Relaxed structures: Ba2RuSnO6

Biaxial strain was applied to Ba2RuSnO6 in the (001) plane. Positive strain is tensile. The atoms and the rest of the lattice relaxed, so that the only stress is the imposed one.

Ba2RuSnO6 (P4/mmm), -1% biaxial strain in the (001) plane, spin-polarized, relaxed in PBEsol:
{"group": "P4/mmm", "cell": {"a": 3.972, "c": 8.287}, "sites": [["Ba", "2g", 0, 0, 0.2579], ["O", "2e", 0, 0.5, 0.5], ["O", "2f", 0, 0.5, 0], ["O", "2h", 0.5, 0.5, 0.2546], ["Ru", "1d", 0.5, 0.5, 0.5], ["Sn", "1c", 0.5, 0.5, 0]]}

Ba2RuSnO6 (P4/mmm), -0.5% biaxial strain in the (001) plane, spin-polarized, relaxed in PBEsol:
{"group": "P4/mmm", "cell": {"a": 3.992, "c": 8.261}, "sites": [["Ba", "2g", 0, 0, 0.2579], ["O", "2e", 0, 0.5, 0.5], ["O", "2f", 0, 0.5, 0], ["O", "2h", 0.5, 0.5, 0.2545], ["Ru", "1d", 0.5, 0.5, 0.5], ["Sn", "1c", 0.5, 0.5, 0]]}

Ba2RuSnO6 (P4/mmm), +1% biaxial strain in the (001) plane, spin-polarized, relaxed in PBEsol:
{"group": "P4/mmm", "cell": {"a": 4.052, "c": 8.183}, "sites": [["Ba", "2g", 0, 0, 0.2578], ["O", "2e", 0, 0.5, 0.5], ["O", "2f", 0, 0.5, 0], ["O", "2h", 0.5, 0.5, 0.2546], ["Ru", "1d", 0.5, 0.5, 0.5], ["Sn", "1c", 0.5, 0.5, 0]]}

Ba2RuSnO6 (P4/mmm), +1% biaxial strain in the (001) plane, other dimensions held, spin-polarized, relaxed in PBEsol:
{"group": "P4/mmm", "cell": {"a": 4.052, "c": 8.235}, "sites": [["Ba", "2g", 0, 0, 0.2579], ["O", "2e", 0, 0.5, 0.5], ["O", "2f", 0, 0.5, 0], ["O", "2h", 0.5, 0.5, 0.2548], ["Ru", "1d", 0.5, 0.5, 0.5], ["Sn", "1c", 0.5, 0.5, 0]]}
